Relaxed structures: Ir3B2

One point defect at a time was put into Ir3B2: Ir vacancy (site 1 of 2); Ir vacancy (site 2 of 2); N interstitial. The perfect cell has 30 atoms. Its lattice was held, and the atoms relaxed.

Ir3B2 (Fdd2), relaxed in r2SCAN:
{"group": "Fdd2", "cell": {"a": 10.112, "b": 12.088, "c": 3.887}, "sites": [["B", "16b", 0.0852, 0.3303, 0.498], ["Ir", "8a", 0, 0, 0.0016], ["Ir", "16b", 0.0064, 0.1674, 0.4949]]}

Ir3B2 (Fdd2), relaxed in PBEsol:
{"group": "Fdd2", "cell": {"a": 10.036, "b": 12.036, "c": 3.884}, "sites": [["B", "16b", 0.085, 0.3305, 0.4978], ["Ir", "8a", 0, 0, 0.9995], ["Ir", "16b", 0.0056, 0.1671, 0.4961]]}

A neutral Ir vacancy (site 1 of 2) in Ir3B2 (Fdd2), 30-atom cell, relaxed in r2SCAN:
29
Lattice="-5.0562 0 5.8303 -5.0562 0 -5.8303 -5.0562 -6.0438 0" pbc="T T T"
Ir -7.584 -3.022 -4.904
B -11.774 -5.061 -2.923
Ir -7.667 -5.055 -2.925
Ir -7.501 -0.989 -2.925
B -3.394 -0.983 -2.923
Ir -5.056 0 -1.959
B -9.255 -3.995 -1.926
B -5.913 -2.049 -1.926
Ir -5.164 -4.045 -1.838
Ir -10.004 -1.999 -1.838
Ir -12.75 -5.052 -0.978
B -6.718 -5.108 -0.968
Ir -7.584 -3.022 -0.988
Ir -2.418 -0.991 -0.978
B -8.451 -0.936 -0.968
Ir -10.166 -4.035 0.046
B -4.219 -4.018 0.015
B -10.949 -2.026 0.015
Ir -5.002 -2.009 0.046
B -11.797 -5.094 0.948
B -3.371 -0.95 0.948
Ir -7.631 -5.029 0.977
Ir -7.538 -1.014 0.977
Ir -5.114 -4.008 1.94
Ir -10.054 -2.035 1.94
B -9.256 -3.989 1.978
B -5.912 -2.055 1.978
Ir -5.056 0 1.971
Ir -7.584 -3.022 2.903

A neutral Ir vacancy (site 1 of 2) in Ir3B2 (Fdd2), 30-atom cell, relaxed in PBEsol:
29
Lattice="-5.0178 0 5.8256 -5.0178 0 -5.8256 -5.0178 -6.0179 0" pbc="T T T"
Ir -7.527 -3.009 -4.893
B -11.688 -5.037 -2.912
Ir -7.595 -5.027 -2.918
Ir -7.459 -0.991 -2.918
B -3.365 -0.981 -2.912
B -9.184 -3.981 -1.927
Ir -5.115 -4.024 -1.86
Ir -9.938 -1.994 -1.86
B -5.869 -2.036 -1.927
Ir -5.018 0 -1.947
B -6.649 -5.087 -0.957
Ir -12.648 -5.028 -0.976
Ir -7.527 -3.009 -0.971
Ir -2.406 -0.99 -0.976
B -8.404 -0.931 -0.957
Ir -10.087 -4.015 0.035
B -4.197 -4.021 0.013
B -10.856 -1.997 0.013
Ir -4.967 -2.003 0.035
B -11.711 -5.068 0.952
Ir -7.559 -5.005 0.977
Ir -7.494 -1.013 0.977
B -3.343 -0.95 0.952
Ir -5.07 -3.998 1.933
Ir -9.983 -2.02 1.933
B -9.184 -3.974 1.968
B -5.869 -2.044 1.968
Ir -5.018 0 1.969
Ir -7.527 -3.009 2.913

A neutral Ir vacancy (site 2 of 2) in Ir3B2 (Fdd2), 30-atom cell, relaxed in r2SCAN:
29
Lattice="-5.0562 0 5.8303 -5.0562 0 -5.8303 -5.0562 -6.0438 0" pbc="T T T"
Ir -7.531 -3.004 -4.833
B -11.757 -5.074 -2.875
Ir -7.652 -5.02 -2.888
Ir -7.504 -0.99 -2.88
B -3.407 -0.952 -2.89
B -5.961 -2.122 -1.976
Ir -10.05 -5.952 -1.871
Ir -5.127 -4.052 -1.943
B -9.275 -3.957 -1.932
Ir -10.061 -2.035 -1.892
B -8.443 -0.962 -0.965
Ir -12.696 -5.058 -0.94
B -6.736 -5.066 -0.93
Ir -7.621 -3.014 -0.948
Ir -2.453 -0.988 -0.932
B -4.188 -4.01 0.003
B -10.976 -2.16 -0.006
Ir -4.998 -2.043 -0.02
Ir -10.12 -0.031 0.006
B -11.75 -5.018 0.937
Ir -7.646 -5.036 1.033
Ir -7.516 -0.99 1.017
B -3.386 -0.962 0.987
Ir -10.133 -5.972 1.817
B -9.274 -3.996 1.879
Ir -10.024 -2.088 1.923
B -5.93 -2.071 1.931
Ir -5.118 -4.024 1.958
Ir -7.61 -3.007 2.935

A neutral Ir vacancy (site 2 of 2) in Ir3B2 (Fdd2), 30-atom cell, relaxed in PBEsol:
29
Lattice="-5.0178 0 5.8256 -5.0178 0 -5.8256 -5.0178 -6.0179 0" pbc="T T T"
Ir -7.476 -2.996 -4.829
B -11.668 -5.052 -2.878
Ir -7.588 -4.991 -2.891
Ir -7.457 -0.989 -2.888
B -3.37 -0.947 -2.888
B -5.916 -2.107 -1.967
Ir -9.978 -5.942 -1.85
Ir -5.079 -4.039 -1.95
B -9.223 -3.949 -1.907
Ir -9.986 -2.015 -1.902
B -8.376 -0.956 -0.962
Ir -12.588 -5.031 -0.949
B -6.687 -5.04 -0.929
Ir -7.57 -3.002 -0.941
Ir -2.435 -0.995 -0.938
B -4.156 -4.001 0.005
B -10.877 -2.165 -0.01
Ir -4.966 -2.036 -0.021
Ir -10.043 -0.028 0.016
B -11.646 -4.986 0.935
Ir -7.589 -5.01 1.024
Ir -7.463 -0.982 1.007
B -3.359 -0.964 0.983
Ir -10.05 -5.958 1.837
B -9.221 -3.969 1.856
Ir -9.96 -2.054 1.926
B -5.88 -2.055 1.935
Ir -5.073 -4.013 1.96
Ir -7.556 -3 2.93

A neutral N interstitial in Ir3B2 (Fdd2), 30-atom cell, relaxed in r2SCAN:
31
Lattice="-5.0562 0 5.8303 -5.0562 0 -5.8303 -5.0562 -6.0438 0" pbc="T T T"
Ir -7.567 -2.971 -4.897
Ir -5.136 -2.187 -3.803
Ir -10.079 -4.125 -3.732
B -3.783 -0.212 -3.688
Ir -7.44 -4.859 -2.961
B -11.787 -5.057 -2.889
Ir -7.547 -0.995 -2.918
N -3.704 -1.212 -2.629
Ir -5.035 -4.079 -1.852
B -9.178 -4.037 -1.868
Ir -10.063 -2.06 -1.88
B -5.963 -2.135 -1.848
Ir -5.178 -0.062 -1.74
Ir -12.7 -5.026 -1.003
Ir -7.573 -3.044 -0.955
B -8.456 -0.957 -1.019
Ir -2.478 -0.859 -1.038
B -6.616 -5.06 -0.923
Ir -10.123 -4.042 0.045
B -11.029 -2.056 -0.01
B -4.174 -4.039 0.087
Ir -4.987 -2.107 0.113
Ir -10.016 -0.136 0.173
Ir -7.396 -0.964 0.828
B -11.706 -5.07 0.888
B -3.377 -0.965 0.933
Ir -7.579 -5.062 0.976
B -9.222 -4.083 1.976
B -5.899 -2.073 1.994
Ir -5.01 -0.05 1.985
Ir -7.586 -2.981 2.807

A neutral N interstitial in Ir3B2 (Fdd2), 30-atom cell, relaxed in PBEsol:
31
Lattice="-5.0178 0 5.8256 -5.0178 0 -5.8256 -5.0178 -6.0179 0" pbc="T T T"
Ir -7.517 -2.963 -4.879
Ir -10.001 -4.104 -3.741
B -3.804 -0.194 -3.678
B -11.7 -5.033 -2.886
Ir -7.382 -4.837 -2.943
Ir -7.491 -0.996 -2.915
N -3.656 -1.217 -2.625
B -9.107 -4.032 -1.864
Ir -9.987 -2.052 -1.887
B -5.914 -2.127 -1.857
Ir -5.128 -0.065 -1.749
Ir -12.589 -5.001 -0.995
B -8.384 -0.955 -1.014
Ir -2.463 -0.863 -1.035
B -6.56 -5.032 -0.923
Ir -7.517 -3.023 -0.937
Ir -10.044 -4.029 0.038
B -10.948 -2.051 -0.014
B -4.146 -4.031 0.085
Ir -4.954 -2.096 0.096
Ir -9.949 -0.126 0.159
Ir -7.353 -0.967 0.845
B -11.627 -5.043 0.908
B -3.347 -0.959 0.932
Ir -7.513 -5.033 0.975
B -9.147 -4.071 1.972
Ir -10.11 -2.172 2.011
B -5.849 -2.064 1.986
Ir -4.977 -0.052 1.981
Ir -7.529 -2.959 2.821
Ir -9.998 -4.063 3.959
